Relaxed structures: ZrPtS2Se2

Sheets with different numbers of (100) layers were taken from layered ZrPtS2Se2, stacked as in the bulk. Indices refer to the conventional cell of the ordered crystal (Pm). Each sheet stands free in vacuum, and its atoms and in-plane lattice relaxed.

ZrPtS2Se2 (Pm), relaxed in r2SCAN+D3(BJ) (VASP):
{"group": "Pm", "cell": {"a": 5.869, "b": 3.678, "c": 6.066, "beta": 92.07}, "sites": [["Pt", "1a", 0.9934, 0, 0.9744], ["S", "1a", 0.2727, 0, 0.674], ["S", "1b", 0.7421, 0.5, 0.8463], ["Se", "1a", 0.7539, 0, 0.3111], ["Se", "1b", 0.2283, 0.5, 0.1458], ["Zr", "1b", 0.0095, 0.5, 0.5483]]}

ZrPtS2Se2 (Pm), relaxed in PBE+D3(BJ) (VASP):
{"group": "Pm", "cell": {"a": 5.665, "b": 3.672, "c": 6.02, "beta": 92.53}, "sites": [["Pt", "1a", 0.9929, 0, 0.971], ["S", "1a", 0.2869, 0, 0.6719], ["S", "1b", 0.7292, 0.5, 0.8449], ["Se", "1a", 0.7434, 0, 0.3105], ["Se", "1b", 0.2372, 0.5, 0.1495], ["Zr", "1b", 0.0103, 0.5, 0.5523]]}

A sheet of ZrPtS2Se2 (Pm), 1 layer, relaxed in r2SCAN+D3(BJ) (VASP):
6
Lattice="3.6644 0 0 0 6.0764 0 0 0 16.1558" pbc="T T F"
S 1.832 0.88 6.506
Se 0 4.137 6.594
Pt 0 0.154 7.991
Zr 1.832 2.75 8.089
Se 1.832 5.245 9.378
S 0 2.025 9.636

A sheet of ZrPtS2Se2 (Pm), 1 layer, relaxed in PBE+D3(BJ) (VASP):
6
Lattice="3.655 0 0 0 6.0249 0 0 0 16.1558" pbc="T T F"
S 1.827 0.871 6.478
Se 0 4.093 6.585
Pt 0 0.174 7.985
Zr 1.827 2.705 8.098
Se 1.827 5.197 9.381
S 0 2.022 9.667

A sheet of ZrPtS2Se2 (Pm), 2 layers, relaxed in r2SCAN+D3(BJ) (VASP):
12
Lattice="3.6698 0 0 0 6.0692 0 0 0 21.812" pbc="T T F"
S 1.835 0.912 6.382
Se 0 4.158 6.479
Pt 0 0.182 7.871
Zr 1.835 2.771 7.968
Se 1.835 5.263 9.248
S 0 2.063 9.521
S 1.835 1.102 12.297
Se 0 4.361 12.359
Pt 0 0.385 13.771
Zr 1.835 2.977 13.863
Se 1.835 5.465 15.158
S 0 2.255 15.407

A sheet of ZrPtS2Se2 (Pm), 2 layers, relaxed in PBE+D3(BJ) (VASP):
12
Lattice="3.6624 0 0 0 6.0191 0 0 0 21.812" pbc="T T F"
S 1.831 0.867 6.46
Se 0 4.081 6.58
Pt 0 0.167 7.977
Zr 1.831 2.691 8.077
Se 1.831 5.179 9.358
S 0 2.041 9.655
S 1.831 1.125 12.169
Se 0 4.348 12.241
Pt 0 0.437 13.658
Zr 1.831 2.965 13.766
Se 1.831 5.448 15.056
S 0 2.282 15.329

A sheet of ZrPtS2Se2 (Pm), 4 layers, relaxed in r2SCAN+D3(BJ) (VASP):
24
Lattice="3.6736 0 0 0 6.0657 0 0 0 33.1244" pbc="T T F"
S 1.837 0.903 6.155
Se 0 4.149 6.252
Pt 0 0.176 7.644
Zr 1.837 2.763 7.74
Se 1.837 5.256 9.02
S 0 2.059 9.292
S 1.837 1.139 12.056
Se 0 4.393 12.127
Pt 0 0.419 13.534
Zr 1.837 3.006 13.622
Se 1.837 5.493 14.911
S 0 2.301 15.172
S 1.837 1.39 17.943
Se 0 4.64 18.016
Pt 0 0.669 19.42
Zr 1.837 3.255 19.512
Se 1.837 5.743 20.797
S 0 2.548 21.063
S 1.837 1.617 23.842
Se 0 4.874 23.905
Pt 0 0.901 25.316
Zr 1.837 3.492 25.409
Se 1.837 5.98 26.702
S 0 2.771 26.952

A sheet of ZrPtS2Se2 (Pm), 4 layers, relaxed in PBE+D3(BJ) (VASP):
24
Lattice="3.6656 0 0 0 6.0148 0 0 0 33.1244" pbc="T T F"
S 1.833 0.85 6.408
Se 0 4.062 6.527
Pt 0 0.152 7.924
Zr 1.833 2.674 8.025
Se 1.833 5.162 9.306
S 0 2.026 9.601
S 1.833 1.122 12.128
Se 0 4.341 12.211
Pt 0 0.432 13.626
Zr 1.833 2.954 13.722
Se 1.833 5.433 15.009
S 0 2.303 15.295
S 1.833 1.384 17.831
Se 0 4.601 17.917
Pt 0 0.693 19.329
Zr 1.833 3.214 19.426
Se 1.833 5.694 20.712
S 0 2.563 21
S 1.833 1.64 23.532
Se 0 4.86 23.606
Pt 0 0.953 25.022
Zr 1.833 3.479 25.131
Se 1.833 5.963 26.419
S 0 2.798 26.694
